Relaxed structures: HfZrMo4N6

Biaxial strain was applied to HfZrMo4N6 in the (0001) plane. Positive strain is tensile. The atoms and the rest of the lattice relaxed, so that the only stress is the imposed one.

HfZrMo4N6 (P312), unstable to distortion according to a learned potential, relaxed in PBEsol:
{"group": "P312", "cell": {"a": 5.017, "c": 5.73}, "sites": [["Hf", "1e", "2/3", "1/3", 0], ["Mo", "1b", 0, 0, 0.5], ["Mo", "1c", "1/3", "2/3", 0], ["Mo", "1d", "1/3", "2/3", 0.5], ["Mo", "1f", "2/3", "1/3", 0.5], ["N", "6l", 0.003, 0.3386, 0.2578], ["Zr", "1a", 0, 0, 0]]}

HfZrMo4N6 (P312), -1% biaxial strain in the (0001) plane, relaxed in r2SCAN:
{"group": "P312", "cell": {"a": 5.008, "c": 5.78}, "sites": [["Hf", "1e", "2/3", "1/3", 0], ["Mo", "1b", 0, 0, 0.5], ["Mo", "1c", "1/3", "2/3", 0], ["Mo", "1d", "1/3", "2/3", 0.5], ["Mo", "1f", "2/3", "1/3", 0.5], ["N", "6l", 0.0015, 0.3374, 0.2572], ["Zr", "1a", 0, 0, 0]]}

HfZrMo4N6 (P312), -1% biaxial strain in the (0001) plane, relaxed in PBEsol:
{"group": "P312", "cell": {"a": 4.967, "c": 5.759}, "sites": [["Hf", "1e", "2/3", "1/3", 0], ["Mo", "1b", 0, 0, 0.5], ["Mo", "1c", "1/3", "2/3", 0], ["Mo", "1d", "1/3", "2/3", 0.5], ["Mo", "1f", "2/3", "1/3", 0.5], ["N", "6l", 0.0029, 0.3384, 0.2581], ["Zr", "1a", 0, 0, 0]]}

HfZrMo4N6 (P312), -0.5% biaxial strain in the (0001) plane, relaxed in r2SCAN:
{"group": "P312", "cell": {"a": 5.034, "c": 5.766}, "sites": [["Hf", "1e", "2/3", "1/3", 0], ["Mo", "1b", 0, 0, 0.5], ["Mo", "1c", "1/3", "2/3", 0], ["Mo", "1d", "1/3", "2/3", 0.5], ["Mo", "1f", "2/3", "1/3", 0.5], ["N", "6l", 0.0015, 0.3375, 0.257], ["Zr", "1a", 0, 0, 0]]}

HfZrMo4N6 (P312), -0.5% biaxial strain in the (0001) plane, relaxed in PBEsol:
{"group": "P312", "cell": {"a": 4.992, "c": 5.745}, "sites": [["Hf", "1e", "2/3", "1/3", 0], ["Mo", "1b", 0, 0, 0.5], ["Mo", "1c", "1/3", "2/3", 0], ["Mo", "1d", "1/3", "2/3", 0.5], ["Mo", "1f", "2/3", "1/3", 0.5], ["N", "6l", 0.0029, 0.3385, 0.258], ["Zr", "1a", 0, 0, 0]]}

HfZrMo4N6 (P312), +0.5% biaxial strain in the (0001) plane, relaxed in r2SCAN:
{"group": "P312", "cell": {"a": 5.084, "c": 5.736}, "sites": [["Hf", "1e", "2/3", "1/3", 0], ["Mo", "1b", 0, 0, 0.5], ["Mo", "1c", "1/3", "2/3", 0], ["Mo", "1d", "1/3", "2/3", 0.5], ["Mo", "1f", "2/3", "1/3", 0.5], ["N", "6l", 0.0016, 0.3377, 0.2567], ["Zr", "1a", 0, 0, 0]]}

HfZrMo4N6 (P312), +0.5% biaxial strain in the (0001) plane, relaxed in PBEsol:
{"group": "P312", "cell": {"a": 5.042, "c": 5.717}, "sites": [["Hf", "1e", "2/3", "1/3", 0], ["Mo", "1b", 0, 0, 0.5], ["Mo", "1c", "1/3", "2/3", 0], ["Mo", "1d", "1/3", "2/3", 0.5], ["Mo", "1f", "2/3", "1/3", 0.5], ["N", "6l", 0.003, 0.3387, 0.2577], ["Zr", "1a", 0, 0, 0]]}

HfZrMo4N6 (P312), +1% biaxial strain in the (0001) plane, relaxed in r2SCAN:
{"group": "P312", "cell": {"a": 5.11, "c": 5.721}, "sites": [["Hf", "1e", "2/3", "1/3", 0], ["Mo", "1b", 0, 0, 0.5], ["Mo", "1c", "1/3", "2/3", 0], ["Mo", "1d", "1/3", "2/3", 0.5], ["Mo", "1f", "2/3", "1/3", 0.5], ["N", "6l", 0.0016, 0.3378, 0.2564], ["Zr", "1a", 0, 0, 0]]}

HfZrMo4N6 (P312), +1% biaxial strain in the (0001) plane, relaxed in PBEsol:
{"group": "P312", "cell": {"a": 5.067, "c": 5.702}, "sites": [["Hf", "1e", "2/3", "1/3", 0], ["Mo", "1b", 0, 0, 0.5], ["Mo", "1c", "1/3", "2/3", 0], ["Mo", "1d", "1/3", "2/3", 0.5], ["Mo", "1f", "2/3", "1/3", 0.5], ["N", "6l", 0.0031, 0.3388, 0.2575], ["Zr", "1a", 0, 0, 0]]}

HfZrMo4N6 (P312), +1% biaxial strain in the (0001) plane, other dimensions held, relaxed in r2SCAN:
{"group": "P312", "cell": {"a": 5.11, "c": 5.75}, "sites": [["Hf", "1e", "2/3", "1/3", 0], ["Mo", "1b", 0, 0, 0.5], ["Mo", "1c", "1/3", "2/3", 0], ["Mo", "1d", "1/3", "2/3", 0.5], ["Mo", "1f", "2/3", "1/3", 0.5], ["N", "6l", 0.0014, 0.3377, 0.2566], ["Zr", "1a", 0, 0, 0]]}

HfZrMo4N6 (P312), +1% biaxial strain in the (0001) plane, other dimensions held, relaxed in PBEsol:
{"group": "P312", "cell": {"a": 5.067, "c": 5.73}, "sites": [["Hf", "1e", "2/3", "1/3", 0], ["Mo", "1b", 0, 0, 0.5], ["Mo", "1c", "1/3", "2/3", 0], ["Mo", "1d", "1/3", "2/3", 0.5], ["Mo", "1f", "2/3", "1/3", 0.5], ["N", "6l", 0.003, 0.3387, 0.2577], ["Zr", "1a", 0, 0, 0]]}
